Relaxed structures: Na2HI

In Na2HI at 1 GPa, every Na atom was replaced by K, Rb or Tl. Each began in the structure of Na2HI, and the atoms and the lattice relaxed at 1 GPa within its symmetry.

Na2HI (P4/mmm), at 1 GPa, relaxed in PBEsol (VASP):
{"group": "P4/mmm", "cell": {"a": 3.654, "c": 7.065}, "sites": [["H", "1c", 0.5, 0.5, 0], ["I", "1d", 0.5, 0.5, 0.5], ["Na", "2g", 0, 0, 0.2218]]}

K2HI (P4/mmm), at 1 GPa, relaxed in PBEsol (VASP):
{"group": "P4/mmm", "cell": {"a": 3.85, "c": 7.647}, "sites": [["H", "1c", 0.5, 0.5, 0], ["I", "1d", 0.5, 0.5, 0.5], ["K", "2g", 0, 0, 0.2177]]}

Rb2HI (P4/mmm), at 1 GPa, relaxed in PBEsol (VASP):
{"group": "P4/mmm", "cell": {"a": 3.954, "c": 7.957}, "sites": [["H", "1c", 0.5, 0.5, 0], ["I", "1d", 0.5, 0.5, 0.5], ["Rb", "2g", 0, 0, 0.2168]]}

Tl2HI (P4/mmm), at 1 GPa, relaxed in PBEsol (VASP):
{"group": "P4/mmm", "cell": {"a": 3.718, "c": 7.555}, "sites": [["H", "1c", 0.5, 0.5, 0], ["I", "1d", 0.5, 0.5, 0.5], ["Tl", "2g", 0, 0, 0.2067]]}
